Relaxed structures: TiCl3

Sheets with different numbers of (0001) layers were taken from layered TiCl3, stacked as in the bulk. Each sheet stands free in vacuum, and its atoms and in-plane lattice relaxed.

A sheet of TiCl3 (R-3), 1 layer, spin-polarized, relaxed in rev-vdW-DF2 (VASP):
8
Lattice="5.9529 0 0 -2.9765 5.1554 0 0 0 15.8065" pbc="T T F"
Cl 3.922 0 6.497
Cl 1.015 1.759 6.497
Cl -1.961 3.397 6.497
Ti 2.976 1.718 7.903
Ti 0 3.437 7.903
Cl 2.031 0 9.31
Cl -1.015 1.759 9.31
Cl 1.961 3.397 9.31

A sheet of TiCl3 (R-3), 2 layers, spin-polarized, relaxed in rev-vdW-DF2 (VASP):
16
Lattice="5.9514 0 0 -2.9757 5.1541 0 0 0 21.6283" pbc="T T F"
Cl 3.914 0 6.468
Cl 1.018 1.764 6.468
Cl -1.957 3.39 6.468
Ti 2.976 1.718 7.879
Ti 0 3.436 7.88
Cl 2.031 0.001 9.286
Cl 4.935 1.759 9.286
Cl 1.961 3.394 9.286
Cl 0.944 1.717 12.342
Cl -1.961 3.478 12.342
Cl 1.017 5.114 12.342
Ti 0 0 13.749
Ti 0 3.436 13.749
Cl -0.939 1.718 15.16
Cl 1.957 3.482 15.16
Cl -1.018 5.108 15.16

A sheet of TiCl3 (R-3), 2 layers, spin-polarized, relaxed in r2SCAN+rVV10 (VASP):
16
Lattice="6.0984 0 0 -3.0492 5.2814 0 0 0 21.6283" pbc="T T F"
Cl 1.073 1.86 6.506
Cl -1.975 3.422 6.506
Cl 0.901 5.281 6.506
Ti 3.049 1.76 7.895
Ti 0 3.521 7.897
Cl 2.139 0.002 9.281
Cl 5.027 1.851 9.281
Cl 1.981 3.428 9.281
Cl 0.91 1.759 12.347
Cl -1.981 3.614 12.347
Cl 1.071 5.19 12.347
Ti 0 0 13.733
Ti 0 3.521 13.731
Cl -0.901 1.761 15.123
Cl 1.975 3.62 15.123
Cl -1.073 5.181 15.123
